Relaxed structures: Ag2In3

Films of Ag2In3 with (100) faces were cut to different thicknesses. Each has the bulk's composition, and bare surfaces. The in-plane lattice was held at the bulk's, and all atoms relaxed.

Ag2In3 (P4/mbm), relaxed in PBEsol (Quantum ESPRESSO):
{"group": "P4/mbm", "cell": {"a": 7.458, "c": 3.943}, "sites": [["Ag", "4g", 0.1331, 0.6331, 0], ["In", "2a", 0, 0, 0], ["In", "4h", 0.1658, 0.3342, 0.5]]}

The (100) surface of Ag2In3 (P4/mbm), 3.7 Å film, relaxed in r2SCAN (VASP):
5
Lattice="7.5131 0 0 0 4.0334 0 0 0 15.48" pbc="T T F"
In 2.37 2.017 6.688
Ag 4.77 0 6.775
In 0 0 7.74
Ag 2.743 0 8.705
In 5.143 2.017 8.792

The (100) surface of Ag2In3 (P4/mbm), 3.7 Å film, relaxed in PBEsol (Quantum ESPRESSO):
5
Lattice="7.4586 0 0 0 3.943 0 0 0 15.48" pbc="T T F"
In 2.374 1.972 6.678
Ag 4.735 0 6.772
In 0 0 7.74
Ag 2.724 0 8.708
In 5.084 1.972 8.802

The (100) surface of Ag2In3 (P4/mbm), 7.5 Å film, relaxed in r2SCAN (VASP):
10
Lattice="7.5131 0 0 0 4.0334 0 0 0 19.2148" pbc="T T F"
In 2.722 2.017 6.763
In 0.24 0 7.056
Ag 4.926 0 7.456
Ag 2.614 0 9.157
In 0.767 2.017 9.623
In 4.523 2.017 9.592
Ag 6.37 0 10.058
Ag 1.17 0 11.759
In 3.997 0 12.159
In 6.479 2.017 12.451

The (100) surface of Ag2In3 (P4/mbm), 7.5 Å film, relaxed in PBEsol (Quantum ESPRESSO):
10
Lattice="7.4586 0 0 0 3.943 0 0 0 19.2148" pbc="T T F"
In 2.736 1.972 6.714
In 0.212 0 7.069
Ag 4.91 0 7.467
Ag 2.575 0 9.076
In 0.755 1.972 9.644
In 4.485 1.972 9.571
Ag 6.304 0 10.139
Ag 1.181 0 11.747
In 3.941 0 12.145
In 6.465 1.972 12.501

The (100) surface of Ag2In3 (P4/mbm), 11.2 Å film, relaxed in r2SCAN (VASP):
15
Lattice="7.5131 0 0 0 4.0334 0 0 0 22.9496" pbc="T T F"
In 2.138 2.017 6.795
Ag 4.306 0 7.158
In 7.153 0 7.206
Ag 2.273 0 9.114
In 4.742 2.017 9.173
In 0.445 2.017 9.77
Ag 6.316 0 10.846
In 3.757 0 11.475
Ag 1.197 0 12.104
In 7.068 2.017 13.179
Ag 5.24 0 13.836
In 2.772 2.017 13.777
In 0.36 0 15.743
Ag 3.207 0 15.791
In 5.375 2.017 16.154

The (100) surface of Ag2In3 (P4/mbm), 11.2 Å film, relaxed in PBEsol (Quantum ESPRESSO):
15
Lattice="7.4586 0 0 0 3.943 0 0 0 22.9496" pbc="T T F"
In 2.179 1.972 6.784
Ag 4.344 0 7.124
In 7.144 0 7.342
Ag 2.35 0 9.072
In 4.771 1.972 9.152
In 0.581 1.972 9.873
Ag 6.275 0 10.795
In 3.729 0 11.475
Ag 1.183 0 12.154
In 6.878 1.972 13.076
In 2.687 1.972 13.797
Ag 5.109 0 13.878
In 0.315 0 15.608
Ag 3.115 0 15.825
In 5.28 1.972 16.166
